Monoclinic In2Ga3AlP4Sb2 from first principles

This crystal was modelled from In5AlP4Sb2 (Cm; itself made from InP by substitution) by replacing 60% of the In by Ga in an ordered pattern.

Method
r2SCAN: meta-GGA DFT (VASP), gave the structure
G0W0@HSE06: many-body GW (VASP), at the r2SCAN geometry
PBEsol: plane-wave DFT (VASP), relaxed for itself

Computing times, on virtual CPUs of a shared Intel Xeon server
Method | k-points | One run
r2SCAN (VASP) | 6×4×6 | 3.2 min on 6 CPUs
PBEsol (VASP) | 6×4×6 | 4.2 min on 2 CPUs
r2SCAN+D4 (VASP) | 6×4×6 | 5.1 min on 4 CPUs
HSE06 (VASP) | 4×2×4 | 8.7 min on 16 CPUs
G0W0@HSE06 (VASP) | 3×2×3 | 79 min on 16 CPUs
evGW0@r2SCAN (VASP) | 3×2×3 | 34 min on 16 CPUs
One run is the wall time to compute the 12-atom cell from scratch, at fixed geometry with those k-points, plus any analysis of its bands, orbitals and charges, which differs between methods.

The G0W0@HSE06 gap is rough, as its basis and k-mesh aren't fully converged. Spin-orbit coupling is left out of the properties listed below, though the crystal holds Sb. The formation energy's elemental references include orthorhombic P.

Properties
Method | Band gap (eV) | Formation energy (eV/atom) | Volume per atom (Å³)
r2SCAN | 0.14 | −0.323 | 24.81
G0W0@HSE06 | 0.78 | n/a | n/a
PBEsol | 0.00 | −0.193 | 24.56

The r2SCAN gap is so narrow that the bands may be crossed or inverted. The self-consistent evGW0@r2SCAN in the program VASP gives a band gap of 0.70 eV.

Stability
At 0 K, the machine-learned potential PET-MAD-S 1.6 finds no imaginary vibration in a supercell of 24 atoms. Its r2SCAN energy of mixing from In5AlP4Sb2 and Ga5AlP4Sb2 in the Cm structure is +12 meV/atom.

Structure
The crystal is monoclinic, Cm (No. 8), with a = 21.316 Å, b = 4.128 Å, c = 7.169 Å, β = 109.3°. Its sites are Al 2a (0.3278, 0, 0.691); P 2a (0.6288, 0, 0.644), 2a (0.2883, 0, 0.963), 2a (0.9576, 0, 0.268), 2a (0.1221, 0, 0.111); Ga 2a (0.0061, 0, 0.017), 2a (0.1658, 0, 0.838), 2a (0.8370, 0, 0.143); In 2a (0.6615, 0, 0.327), 2a (0.5001, 0, 0.484); Sb 2a (0.7978, 0, 0.457), 2a (0.4571, 0, 0.807).